Relaxed structures: IrO2

A uniaxial stress strained IrO2 along [001]. Positive strain is tensile. The atoms and the rest of the lattice relaxed, so that the only stress is the imposed one.

IrO2 (P42/mnm), relaxed in optB88-vdW (VASP):
{"group": "P4_2/mnm", "cell": {"a": 4.532, "c": 3.201}, "sites": [["Ir", "2a", 0, 0, 0], ["O", "4f", 0.1913, 0.8087, 0.5]]}

IrO2 (P42/mnm), relaxed in MS-B86bl (VASP):
{"group": "P4_2/mnm", "cell": {"a": 4.517, "c": 3.174}, "sites": [["Ir", "2a", 0, 0, 0], ["O", "4f", 0.1915, 0.8085, 0.5]]}

IrO2 (P42/mnm), -3% uniaxial strain along [001], relaxed in r2SCAN (our DFT code):
{"group": "P4_2/mnm", "cell": {"a": 4.537, "c": 3.067}, "sites": [["Ir", "2a", 0, 0, 0], ["O", "4f", 0.1948, 0.8052, 0.5]]}

IrO2 (P42/mnm), -3% uniaxial strain along [001], relaxed in optB88-vdW (VASP):
{"group": "P4_2/mnm", "cell": {"a": 4.583, "c": 3.105}, "sites": [["Ir", "2a", 0, 0, 0], ["O", "4f", 0.1946, 0.8054, 0.5]]}

IrO2 (P42/mnm), -3% uniaxial strain along [001], relaxed in MS-B86bl (VASP):
{"group": "P4_2/mnm", "cell": {"a": 4.568, "c": 3.079}, "sites": [["Ir", "2a", 0, 0, 0], ["O", "4f", 0.1948, 0.8052, 0.5]]}

IrO2 (P42/mnm), -3% uniaxial strain along [001], relaxed in LAK (VASP):
{"group": "P4_2/mnm", "cell": {"a": 4.596, "c": 3.109}, "sites": [["Ir", "2a", 0, 0, 0], ["O", "4f", 0.1945, 0.8055, 0.5]]}

IrO2 (P42/mnm), -1.5% uniaxial strain along [001], relaxed in r2SCAN (our DFT code):
{"group": "P4_2/mnm", "cell": {"a": 4.511, "c": 3.114}, "sites": [["Ir", "2a", 0, 0, 0], ["O", "4f", 0.193, 0.807, 0.5]]}

IrO2 (P42/mnm), -1.5% uniaxial strain along [001], relaxed in optB88-vdW (VASP):
{"group": "P4_2/mnm", "cell": {"a": 4.556, "c": 3.153}, "sites": [["Ir", "2a", 0, 0, 0], ["O", "4f", 0.1929, 0.8071, 0.5]]}

IrO2 (P42/mnm), -1.5% uniaxial strain along [001], relaxed in MS-B86bl (VASP):
{"group": "P4_2/mnm", "cell": {"a": 4.541, "c": 3.127}, "sites": [["Ir", "2a", 0, 0, 0], ["O", "4f", 0.1931, 0.8069, 0.5]]}

IrO2 (P42/mnm), -1.5% uniaxial strain along [001], relaxed in LAK (VASP):
{"group": "P4_2/mnm", "cell": {"a": 4.571, "c": 3.157}, "sites": [["Ir", "2a", 0, 0, 0], ["O", "4f", 0.1928, 0.8072, 0.5]]}

IrO2 (P42/mnm), +1.5% uniaxial strain along [001], relaxed in r2SCAN (our DFT code):
{"group": "P4_2/mnm", "cell": {"a": 4.465, "c": 3.209}, "sites": [["Ir", "2a", 0, 0, 0], ["O", "4f", 0.19, 0.81, 0.5]]}

IrO2 (P42/mnm), +1.5% uniaxial strain along [001], relaxed in PBEsol (our DFT code):
{"group": "P4_2/mnm", "cell": {"a": 4.449, "c": 3.201}, "sites": [["Ir", "2a", 0, 0, 0], ["O", "4f", 0.1897, 0.8103, 0.5]]}

IrO2 (P42/mnm), +1.5% uniaxial strain along [001], relaxed in optB88-vdW (VASP):
{"group": "P4_2/mnm", "cell": {"a": 4.51, "c": 3.249}, "sites": [["Ir", "2a", 0, 0, 0], ["O", "4f", 0.1899, 0.8101, 0.5]]}

IrO2 (P42/mnm), +1.5% uniaxial strain along [001], relaxed in MS-B86bl (VASP):
{"group": "P4_2/mnm", "cell": {"a": 4.495, "c": 3.222}, "sites": [["Ir", "2a", 0, 0, 0], ["O", "4f", 0.19, 0.81, 0.5]]}

IrO2 (P42/mnm), +1.5% uniaxial strain along [001], relaxed in LAK (VASP):
{"group": "P4_2/mnm", "cell": {"a": 4.526, "c": 3.254}, "sites": [["Ir", "2a", 0, 0, 0], ["O", "4f", 0.19, 0.81, 0.5]]}

IrO2 (P42/mnm), +3% uniaxial strain along [001], relaxed in r2SCAN (our DFT code):
{"group": "P4_2/mnm", "cell": {"a": 4.446, "c": 3.257}, "sites": [["Ir", "2a", 0, 0, 0], ["O", "4f", 0.1888, 0.8112, 0.5]]}

IrO2 (P42/mnm), +3% uniaxial strain along [001], relaxed in PBEsol (our DFT code):
{"group": "P4_2/mnm", "cell": {"a": 4.429, "c": 3.248}, "sites": [["Ir", "2a", 0, 0, 0], ["O", "4f", 0.1885, 0.8115, 0.5]]}

IrO2 (P42/mnm), +3% uniaxial strain along [001], relaxed in optB88-vdW (VASP):
{"group": "P4_2/mnm", "cell": {"a": 4.49, "c": 3.297}, "sites": [["Ir", "2a", 0, 0, 0], ["O", "4f", 0.1886, 0.8114, 0.5]]}

IrO2 (P42/mnm), +3% uniaxial strain along [001], relaxed in MS-B86bl (VASP):
{"group": "P4_2/mnm", "cell": {"a": 4.475, "c": 3.27}, "sites": [["Ir", "2a", 0, 0, 0], ["O", "4f", 0.1888, 0.8112, 0.5]]}

IrO2 (P42/mnm), +3% uniaxial strain along [001], relaxed in LAK (VASP):
{"group": "P4_2/mnm", "cell": {"a": 4.507, "c": 3.302}, "sites": [["Ir", "2a", 0, 0, 0], ["O", "4f", 0.1888, 0.8112, 0.5]]}

IrO2 (P42/mnm), +3% uniaxial strain along [001], other dimensions held, relaxed in r2SCAN (our DFT code):
{"group": "P4_2/mnm", "cell": {"a": 4.487, "c": 3.257}, "sites": [["Ir", "2a", 0, 0, 0], ["O", "4f", 0.1893, 0.8107, 0.5]]}

IrO2 (P42/mnm), +3% uniaxial strain along [001], other dimensions held, relaxed in PBEsol (our DFT code):
{"group": "P4_2/mnm", "cell": {"a": 4.472, "c": 3.248}, "sites": [["Ir", "2a", 0, 0, 0], ["O", "4f", 0.189, 0.811, 0.5]]}

IrO2 (P42/mnm), +3% uniaxial strain along [001], other dimensions held, relaxed in optB88-vdW (VASP):
{"group": "P4_2/mnm", "cell": {"a": 4.532, "c": 3.297}, "sites": [["Ir", "2a", 0, 0, 0], ["O", "4f", 0.1892, 0.8108, 0.5]]}

IrO2 (P42/mnm), +3% uniaxial strain along [001], other dimensions held, relaxed in MS-B86bl (VASP):
{"group": "P4_2/mnm", "cell": {"a": 4.517, "c": 3.27}, "sites": [["Ir", "2a", 0, 0, 0], ["O", "4f", 0.1893, 0.8107, 0.5]]}

IrO2 (P42/mnm), +3% uniaxial strain along [001], other dimensions held, relaxed in LAK (VASP):
{"group": "P4_2/mnm", "cell": {"a": 4.547, "c": 3.302}, "sites": [["Ir", "2a", 0, 0, 0], ["O", "4f", 0.1893, 0.8107, 0.5]]}
